Relaxed structures: SrTa2O6

In SrTa2O6, one Ta atom in 8 was replaced by Nb or Hf. All runs used one cell of 36 atoms, in which the atoms and the lattice relaxed.

SrTa2O6 (P4/mmm), relaxed in HISS:
{"group": "P4/mmm", "cell": {"a": 3.913, "c": 7.928}, "sites": [["O", "1c", 0.5, 0.5, 0], ["O", "1d", 0.5, 0.5, 0.5], ["O", "4i", 0, 0.5, 0.2331], ["Sr", "1a", 0, 0, 0], ["Ta", "2h", 0.5, 0.5, 0.2605]]}

Nb substituting for Ta in SrTa2O6 (P4/mmm), 1 in 8, relaxed in r2SCAN:
{"group": "I4mm", "cell": {"a": 7.865, "c": 15.948}, "sites": [["Nb", "2a", 0, 0, 0.3826], ["O", "2a", 0, 0, 0.0001], ["O", "2a", 0, 0, 0.2488], ["O", "2a", 0, 0, 0.5004], ["O", "2a", 0, 0, 0.7495], ["O", "4b", 0, 0.5, 0.2499], ["O", "4b", 0, 0.5, 0.4996], ["O", "8d", 0, 0.2497, 0.3663], ["O", "8d", 0, 0.2498, 0.8665], ["O", "8d", 0, 0.2502, 0.6331], ["O", "8d", 0, 0.2504, 0.1328], ["Sr", "8c", 0.2491, 0.2491, 0.2503], ["Ta", "2a", 0, 0, 0.1211], ["Ta", "2a", 0, 0, 0.622], ["Ta", "2a", 0, 0, 0.8816], ["Ta", "4b", 0, 0.5, 0.1194], ["Ta", "4b", 0, 0.5, 0.3799]]}

Nb substituting for Ta in SrTa2O6 (P4/mmm), 1 in 8, relaxed in PBEsol:
{"group": "I4mm", "cell": {"a": 7.856, "c": 15.904}, "sites": [["Nb", "2a", 0, 0, 0.3815], ["O", "2a", 0, 0, 0.0001], ["O", "2a", 0, 0, 0.2493], ["O", "2a", 0, 0, 0.5], ["O", "2a", 0, 0, 0.7497], ["O", "4b", 0, 0.5, 0.2499], ["O", "4b", 0, 0.5, 0.4997], ["O", "8d", 0, 0.2497, 0.3659], ["O", "8d", 0, 0.2499, 0.8661], ["O", "8d", 0, 0.2501, 0.6335], ["O", "8d", 0, 0.2502, 0.1334], ["Sr", "8c", 0.2491, 0.2491, 0.2503], ["Ta", "2a", 0, 0, 0.1211], ["Ta", "2a", 0, 0, 0.6217], ["Ta", "2a", 0, 0, 0.8807], ["Ta", "4b", 0, 0.5, 0.12], ["Ta", "4b", 0, 0.5, 0.3798]]}

Nb substituting for Ta in SrTa2O6 (P4/mmm), 1 in 8, relaxed in HISS:
{"group": "I4mm", "cell": {"a": 7.823, "c": 15.856}, "sites": [["Nb", "2a", 0, 0, 0.3819], ["O", "2a", 0, 0, 0.2492], ["O", "2a", 0, 0, 0.4996], ["O", "2a", 0, 0, 0.7495], ["O", "2a", 0, 0, 0.9999], ["O", "4b", 0, 0.5, 0.2499], ["O", "4b", 0, 0.5, 0.4998], ["O", "8d", 0, 0.2495, 0.3664], ["O", "8d", 0, 0.2499, 0.8664], ["O", "8d", 0, 0.25, 0.6332], ["O", "8d", 0, 0.2502, 0.1331], ["Sr", "8c", 0.2492, 0.2492, 0.2504], ["Ta", "2a", 0, 0, 0.1205], ["Ta", "2a", 0, 0, 0.6211], ["Ta", "2a", 0, 0, 0.881], ["Ta", "4b", 0, 0.5, 0.1198], ["Ta", "4b", 0, 0.5, 0.3804]]}

Hf substituting for Ta in SrTa2O6 (P4/mmm), 1 in 8, relaxed in r2SCAN:
{"group": "I4mm", "cell": {"a": 7.889, "c": 16.065}, "sites": [["Hf", "2a", 0, 0, 0.3819], ["O", "2a", 0, 0, 0.245], ["O", "2a", 0, 0, 0.5055], ["O", "2a", 0, 0, 0.752], ["O", "2a", 0, 0, 0.9996], ["O", "4b", 0, 0.5, 0.0008], ["O", "4b", 0, 0.5, 0.248], ["O", "8d", 0, 0.2497, 0.867], ["O", "8d", 0, 0.2503, 0.6353], ["O", "8d", 0, 0.2503, 0.1316], ["O", "8d", 0, 0.2572, 0.3614], ["Sr", "8c", 0.25, 0.25, 0.2515], ["Ta", "2a", 0, 0, 0.1201], ["Ta", "2a", 0, 0, 0.6208], ["Ta", "2a", 0, 0, 0.8812], ["Ta", "4b", 0, 0.5, 0.1217], ["Ta", "4b", 0, 0.5, 0.383]]}

Hf substituting for Ta in SrTa2O6 (P4/mmm), 1 in 8, relaxed in PBEsol:
{"group": "I4mm", "cell": {"a": 7.88, "c": 16.017}, "sites": [["Hf", "2a", 0, 0, 0.3817], ["O", "2a", 0, 0, 0.2454], ["O", "2a", 0, 0, 0.5055], ["O", "2a", 0, 0, 0.752], ["O", "2a", 0, 0, 0.9997], ["O", "4b", 0, 0.5, 0.0008], ["O", "4b", 0, 0.5, 0.2484], ["O", "8d", 0, 0.2497, 0.8665], ["O", "8d", 0, 0.2503, 0.1319], ["O", "8d", 0, 0.2503, 0.6358], ["O", "8d", 0, 0.2568, 0.3607], ["Sr", "8c", 0.2498, 0.2498, 0.2516], ["Ta", "2a", 0, 0, 0.1206], ["Ta", "2a", 0, 0, 0.6215], ["Ta", "2a", 0, 0, 0.8808], ["Ta", "4b", 0, 0.5, 0.1219], ["Ta", "4b", 0, 0.5, 0.3822]]}
